Relaxed structures: Sc5GaN6

In Sc5GaN6, a fraction x of the Sc atoms was replaced by Al. Every composition used one cell of 12 atoms with 5 of these sites, and the atoms and the lattice relaxed.

Sc4AlGaN6 (Cm), relaxed in PBEsol (VASP):
{"group": "Cm", "cell": {"a": 15.974, "b": 3.094, "c": 5.358, "beta": 108.56}, "sites": [["Al", "2a", 0.3335, 0.5, 0.6642], ["Ga", "2a", 0.4983, 0, 0.9975], ["N", "2a", 0.0815, 0, 0.9191], ["N", "2a", 0.0826, 0.5, 0.424], ["N", "2a", 0.2522, 0.5, 0.2554], ["N", "2a", 0.2551, 0, 0.7461], ["N", "2a", 0.4109, 0, 0.5897], ["N", "2a", 0.4181, 0.5, 0.0661], ["Sc", "2a", 0.1666, 0, 0.3345], ["Sc", "2a", 0.1678, 0.5, 0.8347], ["Sc", "2a", 0.3355, 0, 0.1617], ["Sc", "2a", 0.4979, 0.5, 0.507]]}

Sc2Al3GaN6 (Cm), relaxed in PBEsol (VASP):
{"group": "Cm", "cell": {"a": 15.511, "b": 3.0, "c": 5.221, "beta": 109.45}, "sites": [["Al", "2a", 0.1678, 0, 0.3367], ["Al", "2a", 0.3327, 0, 0.1678], ["Al", "2a", 0.4978, 0.5, 0.4891], ["Ga", "2a", 0.002, 0.5, 0.0067], ["N", "2a", 0.0776, 0, 0.9188], ["N", "2a", 0.0828, 0.5, 0.4038], ["N", "2a", 0.249, 0.5, 0.252], ["N", "2a", 0.2506, 0, 0.7504], ["N", "2a", 0.4153, 0.5, 0.1046], ["N", "2a", 0.4224, 0, 0.5663], ["Sc", "2a", 0.1633, 0.5, 0.8319], ["Sc", "2a", 0.3387, 0.5, 0.6719]]}

ScAl4GaN6 (Cm), relaxed in PBEsol (VASP):
{"group": "Cm", "cell": {"a": 15.269, "b": 2.948, "c": 5.095, "beta": 109.49}, "sites": [["Al", "2a", 0.0024, 0, 0.506], ["Al", "2a", 0.1652, 0, 0.3331], ["Al", "2a", 0.1657, 0.5, 0.8297], ["Al", "2a", 0.3323, 0.5, 0.6643], ["Ga", "2a", 0.001, 0.5, 0.0006], ["N", "2a", 0.0834, 0.5, 0.4254], ["N", "2a", 0.0876, 0, 0.9128], ["N", "2a", 0.2433, 0.5, 0.2546], ["N", "2a", 0.2475, 0, 0.7333], ["N", "2a", 0.4187, 0, 0.5931], ["N", "2a", 0.4206, 0.5, 0.0815], ["Sc", "2a", 0.3324, 0, 0.1657]]}
